Relaxed structures: Hf8C5

In Hf8C5, one C atom in 10 (site 3 of 3) was replaced by N or O. All runs used one cell of 26 atoms, in which the atoms and the lattice relaxed.

N substituting for C (site 3 of 3) in Hf8C5 (R-3m), 1 in 10, relaxed in PBEsol:
{"group": "R-3m", "cell": {"a": 6.498, "c": 31.572}, "sites": [["C", "3b", 0, 0, 0.5], ["C", "6c", 0, 0, 0.2509], ["C", "18h", 0.001, 0.5005, 0.7496], ["Hf", "6c", 0, 0, 0.1222], ["Hf", "6c", 0, 0, 0.3771], ["Hf", "18h", 0.0068, 0.5034, 0.123], ["Hf", "18h", 0.0075, 0.5037, 0.6237], ["N", "3a", 0, 0, 0]]}

O substituting for C (site 3 of 3) in Hf8C5 (R-3m), 1 in 10, relaxed in PBEsol:
{"group": "R-3m", "cell": {"a": 6.501, "c": 31.523}, "sites": [["C", "3b", 0, 0, 0.5], ["C", "6c", 0, 0, 0.251], ["C", "18h", 0.0018, 0.5009, 0.7494], ["Hf", "6c", 0, 0, 0.1222], ["Hf", "6c", 0, 0, 0.3768], ["Hf", "18h", 0.003, 0.5015, 0.6232], ["Hf", "18h", 0.0076, 0.5038, 0.123], ["O", "3a", 0, 0, 0]]}
